Relaxed structures: Cr2ZrTiN4

In Cr2ZrTiN4, every Cr atom was replaced by V, Mo or W. Each began in the structure of Cr2ZrTiN4, and the atoms and the lattice relaxed within its symmetry.

Mo2ZrTiN4 (Pmm2), unstable to distortion according to a learned potential, relaxed in PBEsol (VASP):
{"group": "Pmm2", "cell": {"a": 3.049, "b": 4.296, "c": 6.235}, "sites": [["Mo", "1b", 0, 0.5, 0.0219], ["Mo", "1c", 0.5, 0, 0.7215], ["N", "1a", 0, 0, 0.4896], ["N", "1a", 0, 0, 0.9725], ["N", "1d", 0.5, 0.5, 0.274], ["N", "1d", 0.5, 0.5, 0.761], ["Ti", "1b", 0, 0.5, 0.5262], ["Zr", "1c", 0.5, 0, 0.2332]]}

Mo2ZrTiN4 (Pmm2), held on the lattice of Cr2ZrTiN4, relaxed in PBEsol (VASP):
{"group": "Pmm2", "cell": {"a": 3.049, "b": 4.272, "c": 5.87}, "sites": [["Mo", "1b", 0, 0.5, 0.019], ["Mo", "1c", 0.5, 0, 0.7272], ["N", "1a", 0, 0, 0.4918], ["N", "1a", 0, 0, 0.975], ["N", "1d", 0.5, 0.5, 0.2737], ["N", "1d", 0.5, 0.5, 0.759], ["Ti", "1b", 0, 0.5, 0.5187], ["Zr", "1c", 0.5, 0, 0.2357]]}
